AgCu4PtSn2 (Pmm2)

This crystal was modelled from AgCu4NiSn2 (Pmm2; itself made from Cu3Sn by substitution) by replacing Ni by Pt.

Method
Structure relaxed by r2SCAN in the program VASP. Relaxed separately: PBEsol (VASP) and the machine-learned potential PET-OMat-S.

Computing times, on virtual CPUs of a shared Intel Xeon server
Method | k-points | One run
r2SCAN (VASP) | 8×7×8 | not given
r2SCAN (GPAW) | 8×7×8 | 8.5 min on 8 CPUs
PBEsol (VASP) | 8×7×8 | not given
PET-OMat-S | n/a | under 1 s on 1 CPU
One run is the wall time to compute the 8-atom cell from scratch, at fixed geometry with those k-points, plus any analysis of its bands, orbitals and charges, which differs between methods.

The density of states is a broadened average over interpolated bands, and can be 20% or more from the value at the Fermi level itself.

Structure
The crystal is orthorhombic (Pmm2). Its primitive cell in POSCAR format:
AgCu4PtSn2
1.0
0 4.4286 0
5.6682 0 0
0 0 -4.8583
Pt Cu Ag Sn
1 4 1 2
Direct
0.5 0 0.3337
0 0.7562 0.154
0.5 0.7602 0.8459
0 0.2438 0.154
0.5 0.2398 0.8459
0 0.5 0.6857
0.5 0.5 0.3131
0 0 0.6677

Properties
Property | Method and value
Formation energy (eV/atom) | r2SCAN gives −0.048, PBEsol gives −0.095, PET-OMat-S gives −0.074
Volume per atom (Å³) | r2SCAN gives 15.24, PBEsol gives 14.95, PET-OMat-S gives 15.64
Bulk modulus (GPa) | PET-OMat-S gives 109
Density of states at E_F (states/eV per atom) | r2SCAN gives 0.29, PBEsol gives 0.30

It has no band gap in r2SCAN.

Stability
At 0 K, PET-OMat-S finds no imaginary vibration in a supercell of 64 atoms.